Relaxed structures: Sc2ZnAl

One point defect at a time was put into Sc2ZnAl: Zn-on-Al antisite; Sc vacancy; Zn vacancy. The perfect cell has 32 atoms. Its lattice was held, and the atoms relaxed.

Sc2ZnAl (Fm-3m), relaxed in PBEsol (VASP):
{"group": "Fm-3m", "cell": {"a": 6.665}, "sites": [["Al", "4b", 0, 0, 0.5], ["Sc", "8c", 0.25, 0.25, 0.25], ["Zn", "4a", 0, 0, 0]]}

A neutral Zn-on-Al antisite in Sc2ZnAl (Fm-3m), 32-atom cell, relaxed in PBEsol (VASP):
{"group": "Fm-3m", "cell": {"a": 13.329}, "sites": [["Al", "4a", 0, 0, 0], ["Al", "24d", 0, 0.25, 0.25], ["Sc", "32f", 0.1235, 0.1235, 0.3765], ["Sc", "32f", 0.1254, 0.1254, 0.1254], ["Zn", "4b", 0, 0, 0.5], ["Zn", "8c", 0.25, 0.25, 0.25], ["Zn", "24e", 0, 0, 0.2483]]}

A neutral Sc vacancy in Sc2ZnAl (Fm-3m), 32-atom cell, relaxed in PBEsol (VASP):
{"group": "F-43m", "cell": {"a": 13.329}, "sites": [["Al", "16e", 0.1169, 0.1169, 0.8831], ["Al", "16e", 0.1251, 0.1251, 0.3749], ["Sc", "4b", 0, 0, 0.5], ["Sc", "4c", 0.25, 0.25, 0.25], ["Sc", "4d", 0.25, 0.25, 0.75], ["Sc", "24f", 0, 0, 0.2517], ["Sc", "24g", 0.002, 0.25, 0.75], ["Zn", "16e", 0.1166, 0.1166, 0.1166], ["Zn", "16e", 0.1245, 0.1245, 0.6245]]}

A neutral Zn vacancy in Sc2ZnAl (Fm-3m), 32-atom cell, relaxed in PBEsol (VASP):
{"group": "Fm-3m", "cell": {"a": 13.329}, "sites": [["Al", "8c", 0.25, 0.25, 0.25], ["Al", "24e", 0, 0, 0.252], ["Sc", "32f", 0.1218, 0.1218, 0.1218], ["Sc", "32f", 0.1259, 0.1259, 0.3741], ["Zn", "4b", 0, 0, 0.5], ["Zn", "24d", 0, 0.25, 0.25]]}
